Relaxed structures: VCuPd2

In VCuPd2, every Pd atom was replaced by Fe or Au. Each began in the structure of VCuPd2, and the atoms and the lattice relaxed within its symmetry.

VCuPd2 (I-4m2), spin-polarized, relaxed in PBEsol (our DFT code):
{"group": "I-4m2", "cell": {"a": 3.673, "c": 7.919}, "sites": [["Cu", "2d", 0, 0.5, 0.75], ["Pd", "2b", 0, 0, 0.5], ["Pd", "2c", 0, 0.5, 0.25], ["V", "2a", 0, 0, 0]]}

VCuPd2 (I-4m2), spin-polarized, relaxed in AM05 (VASP):
{"group": "I-4m2", "cell": {"a": 3.668, "c": 7.913}, "sites": [["Cu", "2d", 0, 0.5, 0.75], ["Pd", "2b", 0, 0, 0.5], ["Pd", "2c", 0, 0.5, 0.25], ["V", "2a", 0, 0, 0]]}

VCuPd2 (I-4m2), spin-polarized, relaxed in HSE12s (our DFT code) (doubtful):
{"group": "I-4m2", "cell": {"a": 3.766, "c": 8.143}, "sites": [["Cu", "2d", 0, 0.5, 0.75], ["Pd", "2b", 0, 0, 0.5], ["Pd", "2c", 0, 0.5, 0.25], ["V", "2a", 0, 0, 0]]}

VCuPd2 (I-4m2), spin-polarized, relaxed in HSE06 (our DFT code):
{"group": "I-4m2", "cell": {"a": 3.754, "c": 8.055}, "sites": [["Cu", "2d", 0, 0.5, 0.75], ["Pd", "2b", 0, 0, 0.5], ["Pd", "2c", 0, 0.5, 0.25], ["V", "2a", 0, 0, 0]]}

VFe2Cu (I-4m2), spin-polarized, relaxed in PBEsol (our DFT code) (doubtful):
{"group": "I-4m2", "cell": {"a": 3.527, "c": 7.227}, "sites": [["Cu", "2d", 0, 0.5, 0.75], ["Fe", "2b", 0, 0, 0.5], ["Fe", "2c", 0, 0.5, 0.25], ["V", "2a", 0, 0, 0]]}

VCuAu2 (I-4m2), spin-polarized, not the ground state, relaxed in PBEsol (our DFT code):
{"group": "I-4m2", "cell": {"a": 3.916, "c": 7.777}, "sites": [["Au", "2b", 0, 0, 0.5], ["Au", "2c", 0, 0.5, 0.25], ["Cu", "2d", 0, 0.5, 0.75], ["V", "2a", 0, 0, 0]]}

VCuAu2 (I-4m2), spin-polarized, not the ground state, relaxed in AM05 (VASP):
{"group": "I-4m2", "cell": {"a": 3.911, "c": 7.765}, "sites": [["Au", "2b", 0, 0, 0.5], ["Au", "2c", 0, 0.5, 0.25], ["Cu", "2d", 0, 0.5, 0.75], ["V", "2a", 0, 0, 0]]}

VCuAu2 (I-4m2), spin-polarized, not the ground state, relaxed in HSE12s (our DFT code) (doubtful):
{"group": "I-4m2", "cell": {"a": 3.98, "c": 8.213}, "sites": [["Au", "2b", 0, 0, 0.5], ["Au", "2c", 0, 0.5, 0.25], ["Cu", "2d", 0, 0.5, 0.75], ["V", "2a", 0, 0, 0]]}

VFe2Cu (I-4m2), held on the lattice of VCuPd2, spin-polarized, relaxed in r2SCAN (our DFT code) (doubtful):
{"group": "I-4m2", "cell": {"a": 3.708, "c": 8.002}, "sites": [["Cu", "2d", 0, 0.5, 0.75], ["Fe", "2b", 0, 0, 0.5], ["Fe", "2c", 0, 0.5, 0.25], ["V", "2a", 0, 0, 0]]}

VFe2Cu (I-4m2), held on the lattice of VCuPd2, spin-polarized, relaxed in PBEsol (our DFT code) (doubtful):
{"group": "I-4m2", "cell": {"a": 3.673, "c": 7.919}, "sites": [["Cu", "2d", 0, 0.5, 0.75], ["Fe", "2b", 0, 0, 0.5], ["Fe", "2c", 0, 0.5, 0.25], ["V", "2a", 0, 0, 0]]}
